Relaxed structures: Co2B

In Co2B, one Co atom in 16 was replaced by Mg or V. All runs used one cell of 24 atoms, in which the atoms and the lattice relaxed.

Mg substituting for Co in Co2B (I4/mcm), 1 in 16, spin-polarized, relaxed in PBEsol:
{"group": "Imm2", "cell": {"a": 7.041, "b": 8.397, "c": 6.948}, "sites": [["B", "8e", 0.2384, 0.1433, 0.7456], ["B", "8e", 0.2496, 0.3737, 0.7478], ["Co", "2a", 0, 0, 0.3322], ["Co", "2a", 0, 0, 0.6698], ["Co", "2b", 0, 0.5, 0.6839], ["Co", "4c", 0.1653, 0, 0.997], ["Co", "4c", 0.1717, 0.5, 0.0079], ["Co", "4d", 0, 0.2492, 0.1642], ["Co", "4d", 0, 0.2519, 0.8365], ["Co", "8e", 0.1654, 0.2502, 0.4962], ["Mg", "2b", 0, 0.5, 0.3441]]}

Mg substituting for Co in Co2B (I4/mcm), 1 in 16, spin-polarized, relaxed in r2SCAN (doubtful):
{"group": "Imm2", "cell": {"a": 7.095, "b": 8.484, "c": 6.981}, "sites": [["B", "8e", 0.238, 0.1398, 0.7458], ["B", "8e", 0.25, 0.378, 0.7483], ["Co", "2a", 0, 0, 0.333], ["Co", "2a", 0, 0, 0.67], ["Co", "2b", 0, 0.5, 0.6835], ["Co", "4c", 0.1641, 0, 0.9985], ["Co", "4c", 0.1726, 0.5, 0.0082], ["Co", "4d", 0, 0.2475, 0.1654], ["Co", "4d", 0, 0.2532, 0.8329], ["Co", "8e", 0.1663, 0.2513, 0.4959], ["Mg", "2b", 0, 0.5, 0.3434]]}

V substituting for Co in Co2B (I4/mcm), 1 in 16, spin-polarized, relaxed in PBEsol:
{"group": "Imm2", "cell": {"a": 7.023, "b": 8.345, "c": 6.935}, "sites": [["B", "8e", 0.2407, 0.1385, 0.7481], ["B", "8e", 0.2496, 0.1269, 0.249], ["Co", "2a", 0, 0, 0.3295], ["Co", "2a", 0, 0, 0.6669], ["Co", "2b", 0, 0.5, 0.6671], ["Co", "4c", 0.1686, 0.5, 0.0072], ["Co", "4c", 0.1691, 0, 0.9958], ["Co", "4d", 0, 0.2522, 0.8372], ["Co", "4d", 0, 0.2541, 0.1676], ["Co", "8e", 0.1642, 0.2498, 0.4977], ["V", "2b", 0, 0.5, 0.3418]]}

V substituting for Co in Co2B (I4/mcm), 1 in 16, spin-polarized, relaxed in r2SCAN (doubtful):
{"group": "Imm2", "cell": {"a": 7.068, "b": 8.436, "c": 6.991}, "sites": [["B", "8e", 0.2445, 0.1325, 0.7487], ["B", "8e", 0.2497, 0.1223, 0.2491], ["Co", "2a", 0, 0, 0.3324], ["Co", "2a", 0, 0, 0.6681], ["Co", "2b", 0, 0.5, 0.6677], ["Co", "4c", 0.1664, 0, 0.9992], ["Co", "4c", 0.1695, 0.5, 0.0037], ["Co", "4d", 0, 0.2503, 0.168], ["Co", "4d", 0, 0.2519, 0.8312], ["Co", "8e", 0.1658, 0.2512, 0.4998], ["V", "2b", 0, 0.5, 0.3376]]}
